Relaxed structures: Cs2KInI6

Biaxial strain was applied to Cs2KInI6 in the (001) plane. Positive strain is tensile. The atoms and the rest of the lattice relaxed, so that the only stress is the imposed one.

Cs2KInI6 (Fm-3m), unstable to distortion according to a learned potential, relaxed in r2SCAN (VASP):
{"group": "Fm-3m", "cell": {"a": 12.498}, "sites": [["Cs", "8c", 0.25, 0.25, 0.25], ["I", "24e", 0, 0, 0.2334], ["In", "4a", 0, 0, 0], ["K", "4b", 0, 0, 0.5]]}

Cs2KInI6 (Fm-3m), unstable to distortion according to a learned potential, relaxed in PBEsol (GPAW):
{"group": "Fm-3m", "cell": {"a": 12.327}, "sites": [["Cs", "8c", 0.25, 0.25, 0.25], ["I", "24e", 0, 0, 0.2343], ["In", "4a", 0, 0, 0], ["K", "4b", 0, 0, 0.5]]}

Cs2KInI6 (Fm-3m), unstable to distortion according to a learned potential, relaxed in PBE (SIESTA):
{"group": "Fm-3m", "cell": {"a": 12.443}, "sites": [["Cs", "8c", 0.25, 0.25, 0.25], ["I", "24e", 0, 0, 0.2357], ["In", "4a", 0, 0, 0], ["K", "4b", 0, 0, 0.5]]}

Cs2KInI6 (Fm-3m), -2.4% biaxial strain in the (001) plane, relaxed in r2SCAN (VASP):
{"group": "I4/mmm", "cell": {"a": 8.626, "c": 12.615}, "sites": [["Cs", "4d", 0, 0.5, 0.25], ["I", "4e", 0, 0, 0.2341], ["I", "8h", 0.2355, 0.2355, 0], ["In", "2a", 0, 0, 0], ["K", "2b", 0, 0, 0.5]]}

Cs2KInI6 (Fm-3m), -2.4% biaxial strain in the (001) plane, relaxed in PBEsol (GPAW):
{"group": "I4/mmm", "cell": {"a": 8.507, "c": 12.428}, "sites": [["Cs", "4d", 0, 0.5, 0.25], ["I", "4e", 0, 0, 0.2348], ["I", "8h", 0.2366, 0.2366, 0], ["In", "2a", 0, 0, 0], ["K", "2b", 0, 0, 0.5]]}

Cs2KInI6 (Fm-3m), -2.4% biaxial strain in the (001) plane, relaxed in PBE (SIESTA):
{"group": "I4/mmm", "cell": {"a": 8.587, "c": 12.569}, "sites": [["Cs", "4d", 0, 0.5, 0.25], ["I", "4e", 0, 0, 0.236], ["I", "8h", 0.2376, 0.2376, 0], ["In", "2a", 0, 0, 0], ["K", "2b", 0, 0, 0.5]]}

Cs2KInI6 (Fm-3m), -1.2% biaxial strain in the (001) plane, relaxed in r2SCAN (VASP):
{"group": "I4/mmm", "cell": {"a": 8.732, "c": 12.555}, "sites": [["Cs", "4d", 0, 0.5, 0.25], ["I", "4e", 0, 0, 0.2337], ["I", "8h", 0.2345, 0.2345, 0], ["In", "2a", 0, 0, 0], ["K", "2b", 0, 0, 0.5]]}

Cs2KInI6 (Fm-3m), -1.2% biaxial strain in the (001) plane, relaxed in PBEsol (GPAW):
{"group": "I4/mmm", "cell": {"a": 8.612, "c": 12.375}, "sites": [["Cs", "4d", 0, 0.5, 0.25], ["I", "4e", 0, 0, 0.2345], ["I", "8h", 0.2355, 0.2355, 0], ["In", "2a", 0, 0, 0], ["K", "2b", 0, 0, 0.5]]}

Cs2KInI6 (Fm-3m), -1.2% biaxial strain in the (001) plane, relaxed in PBE (SIESTA):
{"group": "I4/mmm", "cell": {"a": 8.693, "c": 12.505}, "sites": [["Cs", "4d", 0, 0.5, 0.25], ["I", "4e", 0, 0, 0.2358], ["I", "8h", 0.2367, 0.2367, 0], ["In", "2a", 0, 0, 0], ["K", "2b", 0, 0, 0.5]]}

Cs2KInI6 (Fm-3m), +1.2% biaxial strain in the (001) plane, relaxed in r2SCAN (VASP):
{"group": "I4/mmm", "cell": {"a": 8.944, "c": 12.447}, "sites": [["Cs", "4d", 0, 0.5, 0.25], ["I", "4e", 0, 0, 0.2332], ["I", "8h", 0.2323, 0.2323, 0], ["In", "2a", 0, 0, 0], ["K", "2b", 0, 0, 0.5]]}

Cs2KInI6 (Fm-3m), +1.2% biaxial strain in the (001) plane, relaxed in PBEsol (GPAW):
{"group": "I4/mmm", "cell": {"a": 8.821, "c": 12.283}, "sites": [["Cs", "4d", 0, 0.5, 0.25], ["I", "4e", 0, 0, 0.2342], ["I", "8h", 0.2331, 0.2331, 0], ["In", "2a", 0, 0, 0], ["K", "2b", 0, 0, 0.5]]}

Cs2KInI6 (Fm-3m), +1.2% biaxial strain in the (001) plane, relaxed in PBE (SIESTA):
{"group": "I4/mmm", "cell": {"a": 8.904, "c": 12.388}, "sites": [["Cs", "4d", 0, 0.5, 0.25], ["I", "4e", 0, 0, 0.2356], ["I", "8h", 0.2347, 0.2347, 0], ["In", "2a", 0, 0, 0], ["K", "2b", 0, 0, 0.5]]}

Cs2KInI6 (Fm-3m), +2.4% biaxial strain in the (001) plane, relaxed in r2SCAN (VASP):
{"group": "I4/mmm", "cell": {"a": 9.05, "c": 12.4}, "sites": [["Cs", "4d", 0, 0.5, 0.25], ["I", "4e", 0, 0, 0.2331], ["I", "8h", 0.231, 0.231, 0], ["In", "2a", 0, 0, 0], ["K", "2b", 0, 0, 0.5]]}

Cs2KInI6 (Fm-3m), +2.4% biaxial strain in the (001) plane, relaxed in PBEsol (GPAW):
{"group": "I4/mmm", "cell": {"a": 8.926, "c": 12.244}, "sites": [["Cs", "4d", 0, 0.5, 0.25], ["I", "4e", 0, 0, 0.2341], ["I", "8h", 0.2317, 0.2317, 0], ["In", "2a", 0, 0, 0], ["K", "2b", 0, 0, 0.5]]}

Cs2KInI6 (Fm-3m), +2.4% biaxial strain in the (001) plane, relaxed in PBE (SIESTA):
{"group": "I4/mmm", "cell": {"a": 9.009, "c": 12.334}, "sites": [["Cs", "4d", 0, 0.5, 0.25], ["I", "4e", 0, 0, 0.2356], ["I", "8h", 0.2336, 0.2336, 0], ["In", "2a", 0, 0, 0], ["K", "2b", 0, 0, 0.5]]}

Cs2KInI6 (Fm-3m), +2.4% biaxial strain in the (001) plane, other dimensions held, relaxed in r2SCAN (VASP):
{"group": "I4/mmm", "cell": {"a": 9.05, "c": 12.498}, "sites": [["Cs", "4d", 0, 0.5, 0.25], ["I", "4e", 0, 0, 0.2325], ["I", "8h", 0.2308, 0.2308, 0], ["In", "2a", 0, 0, 0], ["K", "2b", 0, 0, 0.5]]}

Cs2KInI6 (Fm-3m), +2.4% biaxial strain in the (001) plane, other dimensions held, relaxed in PBEsol (GPAW):
{"group": "I4/mmm", "cell": {"a": 8.926, "c": 12.327}, "sites": [["Cs", "4d", 0, 0.5, 0.25], ["I", "4e", 0, 0, 0.2335], ["I", "8h", 0.2316, 0.2316, 0], ["In", "2a", 0, 0, 0], ["K", "2b", 0, 0, 0.5]]}

Cs2KInI6 (Fm-3m), +2.4% biaxial strain in the (001) plane, other dimensions held, relaxed in PBE (SIESTA):
{"group": "I4/mmm", "cell": {"a": 9.009, "c": 12.442}, "sites": [["Cs", "4d", 0, 0.5, 0.25], ["I", "4e", 0, 0, 0.235], ["I", "8h", 0.2334, 0.2334, 0], ["In", "2a", 0, 0, 0], ["K", "2b", 0, 0, 0.5]]}
